Crystal record: Cs3H2F (I4/mmm)

This crystal was modelled from Cs3H2F (I4/mmm) by rearranging the H and F atoms into a pattern of space group Cmcm, then relaxing it anew from a structure of space group I4/mmm.

Method
We optimised the atoms and lattice with plane-wave HSE06 in VASP, keeping the symmetry. We then ran G0W0@PBEsol (VASP) on the result. For comparison we relaxed it with r2SCAN (VASP).

Computing times, on virtual CPUs of a shared Intel Xeon server
Method | k-points | One run
HSE06 (VASP) | 3×3×3 | not given
r2SCAN (VASP) | 6×6×6 | not given
r2SCAN+D3(BJ) (GPAW) | 6×6×6 | 7 min on 8 CPUs
mTASK (VASP) | 6×6×6 | not given
PBE0 (VASP) | 3×3×3 | not given
G0W0@PBEsol (VASP) | 4×4×4 | not given
evGW0@r2SCAN (VASP) | 2×2×2 | not given
One run is the wall time to compute the 6-atom cell from scratch, at fixed geometry with those k-points, plus any analysis of its bands, orbitals and charges, which differs between methods. Semilocal runs correct the energies, forces and stresses of HSE06 (VASP) for a coarse k-mesh, and a single run's time leaves them out.

The G0W0@PBEsol gap is rough, as its basis and k-mesh aren't fully converged. Optical values are for the mean permittivity over polarisations, from direct transitions, broadened by 0.1 eV or more, and lack excitons, local fields and phonons. They have a k-mesh of their own (10×10×10), which can leave them a few per cent off. For HSE06 they come from its own bands, often on a coarser mesh. The onset of absorption is not the band gap. In tests on known crystals, it was typically 23% too low in PBEsol and 8% too low in r2SCAN, but 9% too high with the hybrid HSE06. For G0W0@PBEsol they come from the transitions of r2SCAN, all moved by the difference between the direct gaps, which can jump by a few tenths of an eV where that gap changes its k-point or its bands. In tests on transparent crystals, the index at 589 nm was typically 11% too high in PBEsol and 6% too high in r2SCAN, and 3 or 4% off with the hybrid HSE06. The HSE06 k-mesh is coarse, which can put its gap about 0.1 eV off.

Structure
The crystal is tetragonal (I4/mmm). Its primitive cell in fractional coordinates:
a, b, c = 4.426, 4.426, 9.896 Å; α, β, γ = 102.92°, 77.08°, 90°
H 0.1658 0.8342 0.6685
H 0.8342 0.1658 0.3315
F 0.5 0.5 0
Cs 0 0 0
Cs 0.3373 0.6627 0.3254
Cs 0.6627 0.3373 0.6746

Properties
Property | Method and value
Band gap (eV) | HSE06 gives 3.64, G0W0@PBEsol gives 4.75, r2SCAN gives 2.98
Formation energy (eV/atom) | HSE06 gives −1.022, r2SCAN gives −1.125
Volume per atom (Å³) | HSE06 gives 30.65, r2SCAN gives 30.07
Onset of strong absorption (10 per μm), in eV | HSE06 gives 3.88, r2SCAN gives 4.11
Reflectance at 589 nm (%) | HSE06 gives 6.0, G0W0@PBEsol gives 5.4, r2SCAN gives 7.3

In HSE06 the gap is nearly direct. The self-consistent evGW0@r2SCAN in the program VASP gives a band gap of 5.23 eV. mTASK in the program VASP disagrees on the band gap, giving 6.42 eV.

Stability
At 0 K, PBEsol in the program VASP finds no imaginary vibration at the zone centre.